Relaxed structures: KBr3

In KBr3, a fraction x of the Br atoms was replaced by Cl. Every composition used one cell of 4 atoms with 3 of these sites, and the atoms and the lattice relaxed.

KBr3 (R-3m), relaxed in rSCAN (GPAW):
{"group": "R-3m", "cell": {"a": 5.274, "c": 23.334}, "sites": [["Br", "3b", 0, 0, 0.5], ["Br", "6c", 0, 0, 0.3902], ["K", "3a", 0, 0, 0]]}

KBr3 (R-3m), relaxed in r2SCANh (VASP):
{"group": "R-3m", "cell": {"a": 5.267, "c": 23.357}, "sites": [["Br", "3b", 0, 0, 0.5], ["Br", "6c", 0, 0, 0.391], ["K", "3a", 0, 0, 0]]}

KBr2Cl (R-3m), relaxed in PBEsol (our DFT code):
{"group": "R-3m", "cell": {"a": 5.327, "c": 21.92}, "sites": [["Br", "6c", 0, 0, 0.3893], ["Cl", "3b", 0, 0, 0.5], ["K", "3a", 0, 0, 0]]}

KBr2Cl (R-3m), relaxed in r2SCAN (our DFT code):
{"group": "R-3m", "cell": {"a": 5.319, "c": 22.501}, "sites": [["Br", "6c", 0, 0, 0.3913], ["Cl", "3b", 0, 0, 0.5], ["K", "3a", 0, 0, 0]]}

KBr2Cl (R-3m), relaxed in LDA (VASP):
{"group": "R-3m", "cell": {"a": 5.144, "c": 21.647}, "sites": [["Br", "6c", 0, 0, 0.3884], ["Cl", "3b", 0, 0, 0.5], ["K", "3a", 0, 0, 0]]}

KBr2Cl (R-3m), relaxed in rSCAN (GPAW):
{"group": "R-3m", "cell": {"a": 5.285, "c": 22.493}, "sites": [["Br", "6c", 0, 0, 0.3913], ["Cl", "3b", 0, 0, 0.5], ["K", "3a", 0, 0, 0]]}

KBr2Cl (R-3m), relaxed in r2SCANh (VASP):
{"group": "R-3m", "cell": {"a": 5.295, "c": 22.502}, "sites": [["Br", "6c", 0, 0, 0.3921], ["Cl", "3b", 0, 0, 0.5], ["K", "3a", 0, 0, 0]]}

KBrCl2 (R-3m), relaxed in HSE06 (our DFT code):
{"group": "R-3m", "cell": {"a": 5.065, "c": 22.209}, "sites": [["Br", "3b", 0, 0, 0.5], ["Cl", "6c", 0, 0, 0.3924], ["K", "3a", 0, 0, 0]]}

KBrCl2 (R-3m), relaxed in PBEsol (our DFT code):
{"group": "R-3m", "cell": {"a": 5.03, "c": 21.691}, "sites": [["Br", "3b", 0, 0, 0.5], ["Cl", "6c", 0, 0, 0.3896], ["K", "3a", 0, 0, 0]]}

KBrCl2 (R-3m), relaxed in LDA (VASP):
{"group": "R-3m", "cell": {"a": 4.838, "c": 21.43}, "sites": [["Br", "3b", 0, 0, 0.5], ["Cl", "6c", 0, 0, 0.3889], ["K", "3a", 0, 0, 0]]}

KCl3 (R-3m), relaxed in HSE06 (our DFT code):
{"group": "R-3m", "cell": {"a": 5.09, "c": 21.35}, "sites": [["Cl", "3b", 0, 0, 0.5], ["Cl", "6c", 0, 0, 0.3936], ["K", "3a", 0, 0, 0]]}

KCl3 (R-3m), relaxed in PBEsol (our DFT code):
{"group": "R-3m", "cell": {"a": 5.055, "c": 20.845}, "sites": [["Cl", "3b", 0, 0, 0.5], ["Cl", "6c", 0, 0, 0.3907], ["K", "3a", 0, 0, 0]]}

KCl3 (R-3m), relaxed in r2SCAN (our DFT code):
{"group": "R-3m", "cell": {"a": 5.055, "c": 21.253}, "sites": [["Cl", "3b", 0, 0, 0.5], ["Cl", "6c", 0, 0, 0.3919], ["K", "3a", 0, 0, 0]]}

KCl3 (R-3m), relaxed in rSCAN (GPAW):
{"group": "R-3m", "cell": {"a": 4.999, "c": 21.239}, "sites": [["Cl", "3b", 0, 0, 0.5], ["Cl", "6c", 0, 0, 0.392], ["K", "3a", 0, 0, 0]]}

KCl3 (R-3m), relaxed in r2SCANh (VASP):
{"group": "R-3m", "cell": {"a": 5.028, "c": 21.224}, "sites": [["Cl", "3b", 0, 0, 0.5], ["Cl", "6c", 0, 0, 0.3926], ["K", "3a", 0, 0, 0]]}
